Relaxed structures: Ti3Ni5

Films of Ti3Ni5 with (110) faces were cut to different thicknesses. Each has the bulk's composition, and bare surfaces. The in-plane lattice was held at the bulk's, and all atoms relaxed.

Ti3Ni5 (P4/mmm), relaxed in PBEsol:
{"group": "P4/mmm", "cell": {"a": 3.062, "c": 10.488}, "sites": [["Ni", "1b", 0, 0, 0.5], ["Ni", "2g", 0, 0, 0.2509], ["Ni", "2h", 0.5, 0.5, 0.1227], ["Ti", "1a", 0, 0, 0], ["Ti", "2h", 0.5, 0.5, 0.361]]}

Ti3Ni5 (P4/mmm), relaxed in r2SCAN+rVV10:
{"group": "P4/mmm", "cell": {"a": 3.063, "c": 10.536}, "sites": [["Ni", "1b", 0, 0, 0.5], ["Ni", "2g", 0, 0, 0.2508], ["Ni", "2h", 0.5, 0.5, 0.1227], ["Ti", "1a", 0, 0, 0], ["Ti", "2h", 0.5, 0.5, 0.3607]]}

The (110) surface of Ti3Ni5 (P4/mmm), 4.3 Å film, relaxed in r2SCAN:
16
Lattice="10.5644 0 0 0 4.3454 0 0 0 15.1657" pbc="T T F"
Ti 3.802 0 6.458
Ti 6.762 0 6.458
Ti 0 2.173 6.467
Ni 1.221 0 6.661
Ni 9.343 0 6.661
Ni 2.706 2.173 6.679
Ni 5.282 2.173 6.75
Ni 7.858 2.173 6.679
Ni 5.282 0 8.416
Ni 2.706 0 8.487
Ni 7.858 0 8.487
Ni 1.221 2.173 8.504
Ni 9.343 2.173 8.504
Ti 0 0 8.699
Ti 3.802 2.173 8.708
Ti 6.762 2.173 8.708

The (110) surface of Ti3Ni5 (P4/mmm), 4.3 Å film, relaxed in PBEsol:
16
Lattice="10.4883 0 0 0 4.3302 0 0 0 15.1657" pbc="T T F"
Ti 3.777 0 6.462
Ti 6.711 0 6.462
Ti 0 2.165 6.465
Ni 1.219 0 6.667
Ni 9.27 0 6.667
Ni 2.69 2.165 6.666
Ni 5.244 2.165 6.747
Ni 7.798 2.165 6.666
Ni 5.244 0 8.419
Ni 2.69 0 8.5
Ni 7.798 0 8.5
Ni 1.219 2.165 8.498
Ni 9.27 2.165 8.498
Ti 0 0 8.7
Ti 3.777 2.165 8.704
Ti 6.711 2.165 8.704

The (110) surface of Ti3Ni5 (P4/mmm), 4.3 Å film, relaxed in r2SCAN+rVV10:
16
Lattice="10.536 0 0 0 4.3314 0 0 0 15.1657" pbc="T T F"
Ti 3.792 0 6.449
Ti 6.744 0 6.449
Ti 0 2.166 6.458
Ni 1.219 0 6.665
Ni 9.317 0 6.665
Ni 2.7 2.166 6.682
Ni 7.836 2.166 6.682
Ni 5.268 2.166 6.754
Ni 5.268 0 8.412
Ni 2.7 0 8.484
Ni 7.836 0 8.484
Ni 1.219 2.166 8.5
Ni 9.317 2.166 8.5
Ti 0 0 8.708
Ti 3.792 2.166 8.716
Ti 6.744 2.166 8.716

The (110) surface of Ti3Ni5 (P4/mmm), 6.5 Å film, relaxed in r2SCAN:
24
Lattice="10.5644 0 0 0 4.3454 0 0 0 17.3314" pbc="T T F"
Ti 3.783 0 6.466
Ti 6.782 0 6.466
Ti 0 2.173 6.491
Ni 2.644 2.173 6.639
Ni 7.92 2.173 6.639
Ni 1.298 0 6.659
Ni 9.266 0 6.659
Ni 5.282 2.173 6.672
Ti 0 0 8.666
Ni 2.732 0 8.666
Ni 5.282 0 8.666
Ni 7.832 0 8.666
Ni 1.239 2.173 8.666
Ti 3.819 2.173 8.666
Ti 6.746 2.173 8.666
Ni 9.326 2.173 8.666
Ni 1.298 0 10.672
Ni 9.266 0 10.672
Ni 2.644 2.173 10.692
Ni 5.282 2.173 10.659
Ni 7.92 2.173 10.692
Ti 0 2.173 10.84
Ti 3.783 0 10.866
Ti 6.782 0 10.866

The (110) surface of Ti3Ni5 (P4/mmm), 6.5 Å film, relaxed in PBEsol:
24
Lattice="10.4883 0 0 0 4.3302 0 0 0 17.3314" pbc="T T F"
Ti 3.763 0 6.477
Ti 6.726 0 6.477
Ti 0 2.165 6.5
Ni 2.626 2.165 6.634
Ni 7.862 2.165 6.634
Ni 1.292 0 6.659
Ni 9.197 0 6.659
Ni 5.244 2.165 6.673
Ti 0 0 8.666
Ni 2.712 0 8.666
Ni 5.244 0 8.666
Ni 7.777 0 8.666
Ni 1.234 2.165 8.666
Ti 3.792 2.165 8.666
Ti 6.697 2.165 8.666
Ni 9.255 2.165 8.666
Ni 1.292 0 10.672
Ni 9.197 0 10.672
Ni 2.626 2.165 10.697
Ni 5.244 2.165 10.659
Ni 7.862 2.165 10.697
Ti 0 2.165 10.831
Ti 3.763 0 10.855
Ti 6.726 0 10.855

The (110) surface of Ti3Ni5 (P4/mmm), 6.5 Å film, relaxed in r2SCAN+rVV10:
24
Lattice="10.536 0 0 0 4.3314 0 0 0 17.3314" pbc="T T F"
Ti 3.774 0 6.463
Ti 6.762 0 6.463
Ti 0 2.166 6.488
Ni 2.634 2.166 6.643
Ni 7.902 2.166 6.643
Ni 1.296 0 6.664
Ni 9.24 0 6.664
Ni 5.268 2.166 6.676
Ti 0 0 8.666
Ni 2.725 0 8.666
Ni 5.268 0 8.666
Ni 7.811 0 8.666
Ni 1.236 2.166 8.666
Ti 3.809 2.166 8.666
Ti 6.727 2.166 8.666
Ni 9.3 2.166 8.666
Ni 1.296 0 10.667
Ni 9.24 0 10.667
Ni 2.634 2.166 10.688
Ni 5.268 2.166 10.655
Ni 7.902 2.166 10.688
Ti 0 2.166 10.844
Ti 3.774 0 10.869
Ti 6.762 0 10.869

The (110) surface of Ti3Ni5 (P4/mmm), 8.7 Å film, relaxed in r2SCAN:
32
Lattice="10.5644 0 0 0 4.3454 0 0 0 19.497" pbc="T T F"
Ti 3.773 0 6.408
Ti 6.791 0 6.408
Ti 0 2.173 6.515
Ni 1.264 0 6.62
Ni 9.3 0 6.62
Ni 2.64 2.173 6.666
Ni 5.282 2.173 6.668
Ni 7.925 2.173 6.666
Ni 5.282 0 8.41
Ni 2.708 0 8.575
Ni 7.856 0 8.575
Ti 0 0 8.672
Ni 1.278 2.173 8.691
Ti 3.841 2.173 8.694
Ti 6.724 2.173 8.694
Ni 9.286 2.173 8.691
Ni 1.278 0 10.806
Ti 3.841 0 10.803
Ti 6.724 0 10.803
Ni 9.286 0 10.806
Ti 0 2.173 10.825
Ni 2.708 2.173 10.922
Ni 7.856 2.173 10.922
Ni 5.282 2.173 11.087
Ni 2.64 0 12.831
Ni 5.282 0 12.829
Ni 7.925 0 12.831
Ni 1.264 2.173 12.877
Ni 9.3 2.173 12.877
Ti 0 0 12.982
Ti 3.773 2.173 13.089
Ti 6.791 2.173 13.089

The (110) surface of Ti3Ni5 (P4/mmm), 8.7 Å film, relaxed in PBEsol:
32
Lattice="10.4883 0 0 0 4.3302 0 0 0 19.497" pbc="T T F"
Ti 3.75 0 6.42
Ti 6.738 0 6.42
Ti 0 2.165 6.527
Ni 1.259 0 6.621
Ni 9.229 0 6.621
Ni 2.621 2.165 6.669
Ni 5.244 2.165 6.678
Ni 7.867 2.165 6.669
Ni 5.244 0 8.421
Ni 2.687 0 8.582
Ni 7.801 0 8.582
Ti 0 0 8.672
Ni 1.271 2.165 8.697
Ti 3.813 2.165 8.701
Ti 6.675 2.165 8.701
Ni 9.217 2.165 8.697
Ni 1.271 0 10.8
Ti 3.813 0 10.796
Ti 6.675 0 10.796
Ni 9.217 0 10.8
Ti 0 2.165 10.825
Ni 2.687 2.165 10.915
Ni 7.801 2.165 10.915
Ni 5.244 2.165 11.076
Ni 2.621 0 12.828
Ni 5.244 0 12.819
Ni 7.867 0 12.828
Ni 1.259 2.165 12.876
Ni 9.229 2.165 12.876
Ti 0 0 12.97
Ti 3.75 2.165 13.077
Ti 6.738 2.165 13.077

The (110) surface of Ti3Ni5 (P4/mmm), 8.7 Å film, relaxed in r2SCAN+rVV10:
32
Lattice="10.536 0 0 0 4.3314 0 0 0 19.497" pbc="T T F"
Ti 3.764 0 6.405
Ti 6.772 0 6.405
Ti 0 2.166 6.516
Ni 1.262 0 6.624
Ni 9.274 0 6.624
Ni 2.629 2.166 6.678
Ni 5.268 2.166 6.676
Ni 7.907 2.166 6.678
Ni 5.268 0 8.411
Ni 2.701 0 8.575
Ni 7.835 0 8.575
Ti 0 0 8.672
Ni 1.277 2.166 8.701
Ti 3.833 2.166 8.702
Ti 6.703 2.166 8.702
Ni 9.259 2.166 8.701
Ni 1.277 0 10.796
Ti 3.833 0 10.795
Ti 6.703 0 10.795
Ni 9.259 0 10.796
Ti 0 2.166 10.825
Ni 2.701 2.166 10.922
Ni 7.835 2.166 10.922
Ni 5.268 2.166 11.086
Ni 2.629 0 12.819
Ni 5.268 0 12.821
Ni 7.907 0 12.819
Ni 1.262 2.166 12.873
Ni 9.274 2.166 12.873
Ti 0 0 12.981
Ti 3.764 2.166 13.092
Ti 6.772 2.166 13.092

The (110) surface of Ti3Ni5 (P4/mmm), 10.8 Å film, relaxed in r2SCAN:
40
Lattice="10.5644 0 0 0 4.3454 0 0 0 21.6627" pbc="T T F"
Ti 3.778 0 6.438
Ti 6.787 0 6.438
Ti 0 2.173 6.503
Ni 2.651 2.173 6.633
Ni 7.913 2.173 6.633
Ni 1.275 0 6.659
Ni 9.289 0 6.659
Ni 5.282 2.173 6.666
Ni 5.282 0 8.52
Ni 2.698 0 8.629
Ni 7.866 0 8.629
Ni 1.261 2.173 8.642
Ni 9.303 2.173 8.642
Ti 0 0 8.702
Ti 3.822 2.173 8.664
Ti 6.743 2.173 8.664
Ni 1.322 0 10.831
Ti 3.827 0 10.831
Ti 6.737 0 10.831
Ni 9.242 0 10.831
Ti 0 2.173 10.831
Ni 2.651 2.173 10.831
Ni 5.282 2.173 10.831
Ni 7.913 2.173 10.831
Ti 0 0 12.96
Ni 2.698 0 13.034
Ni 7.866 0 13.034
Ni 1.261 2.173 13.02
Ti 3.822 2.173 12.999
Ti 6.743 2.173 12.999
Ni 9.303 2.173 13.02
Ni 5.282 0 13.142
Ni 1.275 0 15.004
Ni 9.289 0 15.004
Ni 2.651 2.173 15.03
Ni 5.282 2.173 14.996
Ni 7.913 2.173 15.03
Ti 3.778 0 15.225
Ti 6.787 0 15.225
Ti 0 2.173 15.16

The (110) surface of Ti3Ni5 (P4/mmm), 10.8 Å film, relaxed in PBEsol:
40
Lattice="10.4883 0 0 0 4.3302 0 0 0 21.6627" pbc="T T F"
Ti 3.754 0 6.454
Ti 6.734 0 6.454
Ti 0 2.165 6.514
Ni 2.633 2.165 6.636
Ni 7.855 2.165 6.636
Ni 1.27 0 6.668
Ni 9.218 0 6.668
Ni 5.244 2.165 6.678
Ni 5.244 0 8.528
Ni 2.679 0 8.643
Ni 7.809 0 8.643
Ni 1.255 2.165 8.646
Ni 9.233 2.165 8.646
Ti 0 0 8.709
Ti 3.795 2.165 8.672
Ti 6.694 2.165 8.672
Ni 1.314 0 10.831
Ti 3.804 0 10.831
Ti 6.684 0 10.831
Ni 9.174 0 10.831
Ti 0 2.165 10.831
Ni 2.629 2.165 10.831
Ni 5.244 2.165 10.831
Ni 7.859 2.165 10.831
Ti 0 0 12.954
Ni 2.679 0 13.02
Ni 7.809 0 13.02
Ni 1.255 2.165 13.017
Ti 3.795 2.165 12.991
Ti 6.694 2.165 12.991
Ni 9.233 2.165 13.017
Ni 5.244 0 13.135
Ni 1.27 0 14.995
Ni 9.218 0 14.995
Ni 2.633 2.165 15.027
Ni 5.244 2.165 14.985
Ni 7.855 2.165 15.027
Ti 0 2.165 15.148
Ti 3.754 0 15.209
Ti 6.734 0 15.209

The (110) surface of Ti3Ni5 (P4/mmm), 10.8 Å film, relaxed in r2SCAN+rVV10:
40
Lattice="10.536 0 0 0 4.3314 0 0 0 21.6627" pbc="T T F"
Ti 3.767 0 6.44
Ti 6.769 0 6.44
Ti 0 2.166 6.505
Ni 2.642 2.166 6.642
Ni 7.894 2.166 6.642
Ni 1.274 0 6.67
Ni 9.262 0 6.67
Ni 5.268 2.166 6.676
Ni 5.268 0 8.527
Ni 2.691 0 8.636
Ni 7.845 0 8.636
Ni 1.259 2.166 8.649
Ni 9.277 2.166 8.649
Ti 0 0 8.709
Ti 3.812 2.166 8.671
Ti 6.724 2.166 8.671
Ni 1.32 0 10.831
Ti 3.819 0 10.831
Ti 6.717 0 10.831
Ni 9.216 0 10.831
Ti 0 2.166 10.831
Ni 2.642 2.166 10.831
Ni 5.268 2.166 10.831
Ni 7.894 2.166 10.831
Ti 0 0 12.954
Ni 2.691 0 13.026
Ni 7.845 0 13.026
Ni 1.259 2.166 13.014
Ti 3.812 2.166 12.992
Ti 6.724 2.166 12.992
Ni 9.277 2.166 13.014
Ni 5.268 0 13.135
Ni 1.274 0 14.993
Ni 9.262 0 14.993
Ni 2.642 2.166 15.02
Ni 5.268 2.166 14.986
Ni 7.894 2.166 15.02
Ti 3.767 0 15.223
Ti 6.769 0 15.223
Ti 0 2.166 15.158
